Relaxed structures: Y2SiSe

Films of Y2SiSe with (10-10) faces were cut to different thicknesses. Each has the bulk's composition, and bare surfaces. Indices refer to the conventional cell of the ordered crystal (R-3m). On the cubic axes of the simpler crystal in which Si and Se aren't told apart, (10-10) is of the type {211}. The in-plane lattice was held at the bulk's, and all atoms relaxed.

Y2SiSe (R-3m), relaxed in r2SCAN+D3(BJ):
{"group": "R-3m", "cell": {"a": 4.087, "c": 20.323}, "sites": [["Se", "3b", 0, 0, 0.5], ["Si", "3a", 0, 0, 0], ["Y", "6c", 0, 0, 0.2547]]}

The (10-10) surface of Y2SiSe (R-3m), 3.5 Å film, relaxed in r2SCAN:
12
Lattice="20.4263 0 0 0 4.1108 0 0 0 15.3331" pbc="T T F"
Se 16.942 2.055 4.917
Y 18.5 0 6.046
Si 8.092 2.055 7.31
Y 15.486 2.055 7.285
Y 1.352 2.055 7.57
Se 3.404 0 7.667
Si 13.618 0 7.667
Y 5.457 2.055 7.764
Y 11.749 2.055 8.049
Si 19.143 2.055 8.023
Y 8.735 0 9.287
Se 10.293 2.055 10.417

The (10-10) surface of Y2SiSe (R-3m), 3.5 Å film, relaxed in PBEsol:
12
Lattice="20.1431 0 0 0 4.041 0 0 0 15.3331" pbc="T T F"
Se 16.694 2.02 4.927
Y 18.245 0 6.071
Si 8.054 2.02 7.267
Y 15.375 2.02 7.331
Y 1.317 2.02 7.613
Se 3.357 0 7.667
Si 13.429 0 7.667
Y 5.397 2.02 7.721
Y 11.482 2.02 8.003
Si 18.803 2.02 8.066
Y 8.612 0 9.263
Se 10.164 2.02 10.407

The (10-10) surface of Y2SiSe (R-3m), 3.5 Å film, relaxed in r2SCAN+D3(BJ):
12
Lattice="20.3221 0 0 0 4.0872 0 0 0 15.3331" pbc="T T F"
Se 16.839 2.044 4.899
Y 18.408 0 6.019
Si 8.086 2.044 7.31
Y 15.431 2.044 7.295
Y 1.328 2.044 7.568
Se 3.387 0 7.667
Si 13.548 0 7.667
Y 5.446 2.044 7.765
Y 11.665 2.044 8.038
Si 19.01 2.044 8.023
Y 8.689 0 9.314
Se 10.257 2.044 10.434

The (10-10) surface of Y2SiSe (R-3m), 4.7 Å film, relaxed in r2SCAN:
16
Lattice="20.4263 0 0 0 4.1108 0 0 0 16.4997" pbc="T T F"
Se 2.386 0 6.291
Y 0.551 2.055 6.657
Se 18.097 2.055 6.858
Si 13.238 0 7.092
Si 8.381 2.055 7.171
Y 11.244 2.055 7.268
Y 5.461 2.055 7.448
Y 15.298 2.055 7.644
Y 18.746 0 8.856
Y 8.156 0 9.052
Y 2.373 0 9.232
Si 5.237 0 9.328
Si 0.379 2.055 9.407
Se 15.947 0 9.642
Y 13.066 0 9.843
Se 11.232 2.055 10.209

The (10-10) surface of Y2SiSe (R-3m), 4.7 Å film, relaxed in PBEsol:
16
Lattice="20.1431 0 0 0 4.041 0 0 0 16.4997" pbc="T T F"
Se 2.731 0 6.679
Si 13.005 0 6.86
Y 0.751 2.02 6.928
Y 10.992 2.02 6.927
Si 8.091 2.02 6.995
Se 17.979 2.02 6.955
Y 5.167 2.02 7.529
Y 15.075 2.02 7.591
Y 18.496 0 8.908
Y 8.262 0 8.971
Si 5.338 0 9.504
Se 15.592 0 9.544
Y 2.437 0 9.572
Y 12.678 0 9.572
Si 0.424 2.02 9.64
Se 10.698 2.02 9.821

The (10-10) surface of Y2SiSe (R-3m), 4.7 Å film, relaxed in r2SCAN+D3(BJ):
16
Lattice="20.3221 0 0 0 4.0872 0 0 0 16.4997" pbc="T T F"
Se 2.575 0 6.502
Y 0.667 2.044 6.805
Se 18.081 2.044 6.905
Si 13.147 0 6.96
Si 8.258 2.044 7.055
Y 11.134 2.044 7.059
Y 5.332 2.044 7.502
Y 15.213 2.044 7.595
Y 18.657 0 8.904
Y 8.216 0 8.998
Y 2.414 0 9.441
Si 5.29 0 9.445
Si 0.401 2.044 9.54
Se 15.789 0 9.595
Y 12.881 0 9.695
Se 10.973 2.044 9.998

The (10-10) surface of Y2SiSe (R-3m), 7.0 Å film, relaxed in r2SCAN:
24
Lattice="20.4263 0 0 0 4.1108 0 0 0 18.8329" pbc="T T F"
Se 16.945 2.055 5.917
Y 2.211 2.055 6.648
Y 18.586 0 6.804
Si 7.846 2.055 6.99
Y 11.161 2.055 7.046
Si 12.895 0 7.629
Se 3.71 0 7.782
Y 14.929 2.055 8.148
Si 20.403 2.055 8.093
Y 8.795 0 8.698
Se 16.789 0 8.998
Y 5.623 2.055 8.966
Se 10.446 2.055 9.835
Y 1.186 0 9.867
Y 18.44 2.055 10.135
Si 6.832 0 10.739
Y 12.306 0 10.685
Se 3.099 2.055 11.051
Si 14.34 2.055 11.204
Y 16.074 0 11.787
Si 19.389 0 11.843
Y 8.649 2.055 12.028
Y 4.598 0 12.185
Se 10.29 0 12.916

The (10-10) surface of Y2SiSe (R-3m), 7.0 Å film, relaxed in PBEsol:
24
Lattice="20.1431 0 0 0 4.041 0 0 0 18.8329" pbc="T T F"
Se 16.648 2.02 5.937
Y 2.25 2.02 6.661
Y 18.308 0 6.818
Si 7.701 2.02 7.031
Y 10.933 2.02 7.078
Si 12.698 0 7.663
Se 3.715 0 7.818
Si 20.121 2.02 8.022
Y 14.737 2.02 8.174
Y 8.638 0 8.744
Se 16.562 0 8.997
Y 5.464 2.02 9.067
Y 1.25 0 9.766
Se 10.295 2.02 9.835
Y 18.219 2.02 10.088
Y 12.121 0 10.659
Si 6.737 0 10.81
Se 3 2.02 11.015
Si 14.159 2.02 11.17
Y 15.925 0 11.755
Si 19.156 0 11.802
Y 8.549 2.02 12.014
Y 4.465 0 12.172
Se 10.209 0 12.896

The (10-10) surface of Y2SiSe (R-3m), 7.0 Å film, relaxed in r2SCAN+D3(BJ):
24
Lattice="20.3221 0 0 0 4.0872 0 0 0 18.8329" pbc="T T F"
Se 16.854 2.044 5.949
Y 2.169 2.044 6.62
Y 18.507 0 6.84
Si 7.736 2.044 6.942
Y 11.134 2.044 7.027
Si 12.856 0 7.626
Se 3.67 0 7.776
Si 20.304 2.044 8.127
Y 14.88 2.044 8.17
Y 8.718 0 8.646
Se 16.73 0 9.045
Y 5.541 2.044 8.971
Se 10.366 2.044 9.788
Y 1.233 0 9.862
Y 18.378 2.044 10.187
Si 6.792 0 10.706
Y 12.216 0 10.663
Se 3.104 2.044 11.057
Si 14.24 2.044 11.207
Y 15.962 0 11.806
Si 19.361 0 11.891
Y 8.589 2.044 11.992
Y 4.605 0 12.213
Se 10.242 0 12.883
